MnSc2S2Se2 (P1)

This crystal was derived from MnGa2S2Se2 (P1) by replacing Ga by Sc.

How was it computed?
HSE06: hybrid DFT (our DFT code), gave the structure
r2SCAN: meta-GGA DFT (our DFT code), relaxed for itself
vdW-DF-cx+U: plane-wave DFT (VASP; U = 4.5 eV on Mn d), at the HSE06 geometry

Computing times, on virtual CPUs of a shared AMD EPYC server
Method | k-points | One run
HSE06 (our DFT code) | 3×3×3 | 90 s on 2 CPUs
r2SCAN (our DFT code) | 6×6×5 | 2.9 min on 2 CPUs
vdW-DF-cx+U (VASP) | 6×6×5 | not given
r2SCAN+rVV10 (our DFT code) | 6×6×5 | 82 s on 2 CPUs
TASK (GPAW) | 6×6×5 | not given
M08-HX (VASP) | 3×3×3 | not given
PBEsol+DMFT (w2dynamics) | 6×6×6 | not given
One run is the wall time to compute the 7-atom cell from scratch, at fixed geometry with those k-points, plus any analysis of its bands, orbitals and charges, which differs between methods. Semilocal runs correct the energies, forces and stresses of HSE06 (our DFT code) for a coarse k-mesh, and a single run's time leaves them out. DMFT's k-points and times are for primitive cells, which can have fewer atoms, and one run covers its bands and all the iterations of its loop.

The formation energy's elemental references include antiferromagnetic fcc Mn and the S8 molecule. The HSE06 k-mesh is coarse, which can put its gap about 0.05 eV off. Bulk MnSc2S2Se2 was computed with parallel spins. At its relaxed geometry under PBEsol, the lower of two antiparallel starts ends within 15 meV per magnetic atom, so the true order is left open.

What does the calculation predict?
Property | HSE06 | r2SCAN | vdW-DF-cx+U
Band gap (eV) | 2.77 | 1.92 | 1.90
Formation energy (eV/atom) | −1.566 | −1.571 | n/a
Spin moment per atom (μB) | 0.71 | 0.71 | 0.71
Volume per atom (Å³) | 27.81 | 27.20 | n/a

M08-HX typically makes a semiconductor's gap 2.1 eV too wide. The hybrid M08-HX in the program VASP disagrees on the band gap, giving 4.99 eV. PBEsol in our DFT code disagrees on the band gap, giving 1.10 eV. Dynamical mean-field theory (PBEsol+DMFT in w2dynamics; U = 6 eV and J = 0.76 eV on Mn d; a static U of 3 eV on S p and 3 eV on Se p) describes the paramagnet at 600 K. Such results depend on U and J, and a gap is typically 0.6 eV off. The paramagnet is an insulator, whose states are 19% Mn d just below the gap and 4% just above. It has a gap of about 2.3 eV and unscreened d moments of up to 4.8 μB.

What is known of its stability?
At 0 K, HSE06 finds no imaginary vibration at the zone centre.

Where are the atoms?
data_MnSc2S2Se2
_symmetry_space_group_name_H-M 'P1'
_symmetry_Int_Tables_number 1
_cell_length_a 5.744
_cell_length_b 5.802
_cell_length_c 7.098
_cell_angle_alpha 113.63
_cell_angle_beta 113.72
_cell_angle_gamma 90.03
loop_
_atom_site_label
_atom_site_fract_x
_atom_site_fract_y
_atom_site_fract_z
S1 0.1257 0.124 0.7602
S2 0.8657 0.3461 0.2404
Mn1 0.0009 0.9935 0.999
Sc1 0.765 0.2343 0.5001
Sc2 0.5018 0.4754 0.0015
Se1 0.3753 0.8592 0.2592
Se2 0.617 0.611 0.741